Crystal record: Ga3Al3As5N (P31m)

Ga3Al3As5N was modelled from GaAlN2 (P3m1; itself made from GaN by substitution) by replacing 83.3% of the N by As in an ordered pattern.

PBEsol: plane-wave DFT (VASP), gave the structure
HSE06@PBE: hybrid DFT (GPAW), at the PBEsol geometry
PET-OMAD-S: machine-learned potential, relaxed for itself

Computing times, on virtual CPUs of a shared server
Method | k-points | One run
PBEsol (VASP) | 5×5×5 | not given
HSE06@PBE (GPAW) | 3×3×3 | 2 min on 4 CPUs
PET-OMAD-S | n/a | under 1 s on 1 CPU
One run is the wall time to compute the 12-atom cell from scratch, at fixed geometry with those k-points, plus any analysis of its bands, orbitals and charges, which differs between methods.

{"space_group": "P31m (No. 157)", "abc_angstrom": [6.653, 6.653, 6.299], "angles": [90, 90, 120], "sites": [["As", "3c", 0, 0.3151, 0.1273], ["As", "2b", 0.3333, 0.6667, 0.6212], ["N", "1a", 0, 0, 0.6156], ["Al", "3c", 0, 0.2769, 0.5188], ["Ga", "2b", 0.3333, 0.6667, 0.0086], ["Ga", "1a", 0, 0, 0.9366]]}

Al has 3 As at 2.48 to 2.51 and 1 N at 1.94 Å.

Property | Method and value
Band gap (eV) | PBEsol gives 0.59, HSE06@PBE gives 1.33
Formation energy (eV/atom) | PBEsol gives −0.433, PET-OMAD-S gives −0.432
Volume per atom (Å³) | PBEsol gives 20.12, PET-OMAD-S gives 20.10
Bulk modulus (GPa) | PET-OMAD-S gives 78
Harmonic-mean electron mass (m_e) | PBEsol gives 0.114
Harmonic-mean hole mass (m_e) | PBEsol gives 0.18

In PBEsol the gap is direct in this ordered cell; the valence edge is mainly As p; the conduction edge is mainly As s and Al s.

At 0 K, PET-OMAD-S finds no imaginary vibration at the zone centre. Its PBEsol energy of mixing from GaAlN2 and GaAlAs2 in the P3m1 structure is +49 meV/atom.